Relaxed structures: Mg2Cu

Films of Mg2Cu with (010) faces were cut to different thicknesses. Each has the bulk's composition, and bare surfaces. The in-plane lattice was held at the bulk's, and all atoms relaxed.

Mg2Cu (Fddd), relaxed in r2SCAN (VASP):
{"group": "Fddd", "origin": 2, "cell": {"a": 5.203, "b": 8.949, "c": 18.213}, "sites": [["Cu", "16g", 0.125, 0.125, 0.2518], ["Mg", "16f", 0.125, 0.2907, 0.125], ["Mg", "16g", 0.125, 0.125, 0.5415]]}

Mg2Cu (Fddd), relaxed in PBEsol (VASP):
{"group": "Fddd", "origin": 2, "cell": {"a": 5.214, "b": 8.919, "c": 18.187}, "sites": [["Cu", "16g", 0.125, 0.125, 0.4984], ["Mg", "16f", 0.125, 0.2911, 0.625], ["Mg", "16g", 0.125, 0.125, 0.0414]]}

The (010) surface of Mg2Cu (Fddd), 4.5 Å film, relaxed in r2SCAN (VASP):
12
Lattice="9.4708 0.0084 0 -1.4339 5.002 0 0 0 16.7273" pbc="T T F"
Mg 4.735 0.004 6.659
Mg 7.161 2.028 7.121
Mg 0.876 2.983 7.121
Cu 2.376 0.675 7.391
Cu 5.661 4.336 7.391
Mg 0 0 8.243
Mg 4.018 2.505 8.484
Cu 1.643 1.83 9.336
Cu 6.394 3.18 9.336
Mg 6.328 0.486 9.607
Mg 1.709 4.524 9.607
Mg -0.717 2.501 10.068

The (010) surface of Mg2Cu (Fddd), 4.5 Å film, relaxed in PBEsol (VASP):
12
Lattice="9.4596 0 0 -1.4367 5.0116 0 0 0 16.7273" pbc="T T F"
Mg 4.73 0 6.627
Mg 7.143 2.028 7.108
Mg 0.88 2.984 7.108
Cu 2.374 0.667 7.395
Cu 5.649 4.344 7.395
Mg 0 0 8.257
Mg 4.011 2.506 8.47
Cu 1.638 1.839 9.332
Cu 6.385 3.173 9.332
Mg 6.328 0.478 9.619
Mg 1.695 4.534 9.619
Mg -0.718 2.506 10.1

The (010) surface of Mg2Cu (Fddd), 6.7 Å film, relaxed in r2SCAN (VASP):
18
Lattice="9.4708 0.0084 0 -1.4339 5.002 0 0 0 18.9572" pbc="T T F"
Mg 4.735 0.004 6.508
Mg 7.218 2.078 7.2
Mg 0.819 2.932 7.2
Cu 2.295 0.643 7.368
Cu 5.742 4.367 7.368
Mg 4.018 2.505 8.008
Mg 0 0 8.507
Mg 6.2 0.424 9.479
Cu 1.771 1.861 9.479
Cu 6.266 3.149 9.479
Mg 1.837 4.586 9.479
Mg -0.717 2.501 10.45
Mg 4.018 2.505 10.949
Cu 6.467 1.839 11.589
Cu 1.57 3.171 11.589
Mg 1.531 0.448 11.758
Mg 6.505 4.562 11.758
Mg 4.735 0.004 12.45

The (010) surface of Mg2Cu (Fddd), 6.7 Å film, relaxed in PBEsol (VASP):
18
Lattice="9.4596 0 0 -1.4367 5.0116 0 0 0 18.9572" pbc="T T F"
Mg 4.73 0 6.496
Mg 7.208 2.075 7.187
Mg 0.815 2.937 7.187
Cu 2.289 0.649 7.367
Cu 5.734 4.362 7.367
Mg 4.011 2.506 8.006
Mg 0 0 8.504
Mg 6.2 0.421 9.479
Cu 1.766 1.862 9.479
Cu 6.257 3.149 9.479
Mg 1.823 4.59 9.479
Mg -0.718 2.506 10.453
Mg 4.011 2.506 10.951
Cu 6.456 1.844 11.591
Cu 1.567 3.168 11.591
Mg 1.529 0.447 11.771
Mg 6.494 4.565 11.771
Mg 4.73 0 12.461

The (010) surface of Mg2Cu (Fddd), 8.9 Å film, relaxed in r2SCAN (VASP):
24
Lattice="9.4708 0.0084 0 -1.4339 5.002 0 0 0 21.1871" pbc="T T F"
Mg 4.735 0.004 6.504
Mg 7.174 2.075 7.181
Mg 0.863 2.935 7.181
Cu 2.326 0.628 7.38
Cu 5.71 4.382 7.38
Mg 4.018 2.505 8.025
Mg 0 0 8.421
Mg 6.177 0.449 9.526
Cu 1.806 1.869 9.478
Cu 6.23 3.141 9.478
Mg 1.86 4.562 9.526
Mg -0.717 2.501 10.163
Mg 4.018 2.505 11.024
Mg 1.442 0.445 11.661
Cu 6.542 1.874 11.709
Cu 1.495 3.137 11.709
Mg 6.595 4.566 11.661
Mg 4.735 0.004 12.767
Mg -0.717 2.501 13.162
Cu 7.062 0.632 13.807
Cu 0.975 4.378 13.807
Mg 2.438 2.071 14.006
Mg 5.599 2.939 14.006
Mg 0 0 14.683

The (010) surface of Mg2Cu (Fddd), 8.9 Å film, relaxed in PBEsol (VASP):
24
Lattice="9.4596 0 0 -1.4367 5.0116 0 0 0 21.1871" pbc="T T F"
Mg 4.73 0 6.497
Mg 7.165 2.073 7.176
Mg 0.858 2.938 7.176
Cu 2.323 0.629 7.387
Cu 5.7 4.383 7.387
Mg 4.011 2.506 8.02
Mg 0 0 8.424
Mg 6.172 0.447 9.528
Cu 1.803 1.871 9.478
Cu 6.22 3.141 9.478
Mg 1.851 4.564 9.528
Mg -0.718 2.506 10.169
Mg 4.011 2.506 11.018
Mg 1.442 0.447 11.659
Cu 6.533 1.871 11.709
Cu 1.49 3.141 11.709
Mg 6.581 4.564 11.659
Mg 4.73 0 12.763
Mg -0.718 2.506 13.167
Cu 7.052 0.629 13.8
Cu 0.971 4.383 13.8
Mg 2.435 2.073 14.011
Mg 5.588 2.938 14.011
Mg 0 0 14.69
